Cubic SrPd4In from first principles

This crystal was modelled from SrPt4In (F-43m) by replacing Pt by Pd.

How was it computed?
We optimised the atoms and lattice with plane-wave r2SCAN in our DFT code, keeping the symmetry. For comparison we relaxed it with PBEsol (our DFT code).

Computing times, on virtual CPUs of a shared Intel Xeon server
Method | k-points | One run
r2SCAN (our DFT code) | 8×8×8 | 56 s on 1 CPU
PBEsol (our DFT code) | 8×8×8 | 39 s on 1 CPU
rSCAN (VASP) | 8×8×8 | not given
r2SCAN-L (VASP) | 8×8×8 | not given
HSE06 (our DFT code) | 7×7×7 | 89 s on 6 CPUs
HISS+SOC (our DFT code) | 7×7×7 | 4.6 min on 16 CPUs
One run is the wall time to compute the 6-atom cell from scratch, at fixed geometry with those k-points, plus any analysis of its bands, orbitals and charges, which differs between methods.

The plasma energy is the unscreened one, from the bands' slopes on the Fermi surface, which was sampled on a fine grid of its own, and not on the k-mesh. It is not the plasmon's energy, which is shifted by transitions between bands. Among metals that have been measured, Drude fits to optical data mostly come within 10% of such values for simple and noble metals. They are up to about 40% lower for transition metals and their compounds, and lower still for strongly correlated ones. The resistivity is only the part that phonons cause in a perfect, ordered crystal, by the Boltzmann equation with harmonic phonons and no thermal expansion. In tests, half of 74 compounds measured 1.1 to 2 times r2SCAN's value, or 1.2 to 2.1 times PBEsol's, in part from their defects. A quarter measured more, carbides often several times as much, and a few about a third less than was computed.

What does the calculation predict?
Property | r2SCAN | PBEsol
Formation energy (eV/atom) | −0.532 | −0.495
Volume per atom (Å³) | 18.83 | 18.31
Resistivity from phonons at 300 K (mean over directions), in μΩ cm | 43.4 | 30.0
Drude plasma energy (mean over directions), in eV | 3.91 | 3.96

It has no band gap in r2SCAN, and the states at the Fermi level are mainly Pd d. It has none in HSE06 or HISS+SOC either.

What is known of its stability?
At 0 K, r2SCAN finds no imaginary vibration in a supercell of 48 atoms.

Where are the atoms?
The crystal is cubic (F-43m). Its primitive cell in JSON:
{"lattice_angstrom": [[0.0, 3.8367, 3.8367], [3.8367, 0.0, 3.8367], [3.8367, 3.8367, 0.0]], "species": ["Sr", "In", "Pd", "Pd", "Pd", "Pd"], "fractional": [[0.0, 0.0, 0.0], [0.75, 0.75, 0.75], [0.3758, 0.8727, 0.3758], [0.3758, 0.3758, 0.8727], [0.3758, 0.3758, 0.3758], [0.8727, 0.3758, 0.3758]]}